Relaxed structures: K2NaAlF6

In K2NaAlF6, every K atom was replaced by Rb or Cs. Each began in the structure of K2NaAlF6, and the atoms and the lattice relaxed within its symmetry.

Rb2NaAlF6 (Fm-3m), relaxed in PBE (VASP):
{"group": "Fm-3m", "cell": {"a": 8.442}, "sites": [["Al", "4a", 0, 0, 0], ["F", "24e", 0, 0, 0.2191], ["Na", "4b", 0, 0, 0.5], ["Rb", "8c", 0.25, 0.25, 0.25]]}

Cs2NaAlF6 (Fm-3m), relaxed in PBE (VASP):
{"group": "Fm-3m", "cell": {"a": 8.747}, "sites": [["Al", "4a", 0, 0, 0], ["Cs", "8c", 0.25, 0.25, 0.25], ["F", "24e", 0, 0, 0.2128], ["Na", "4b", 0, 0, 0.5]]}

Rb2NaAlF6 (Fm-3m), held on the lattice of K2NaAlF6, relaxed in PBE (VASP):
{"group": "Fm-3m", "cell": {"a": 8.26}, "sites": [["Al", "4a", 0, 0, 0], ["F", "24e", 0, 0, 0.2223], ["Na", "4b", 0, 0, 0.5], ["Rb", "8c", 0.25, 0.25, 0.25]]}
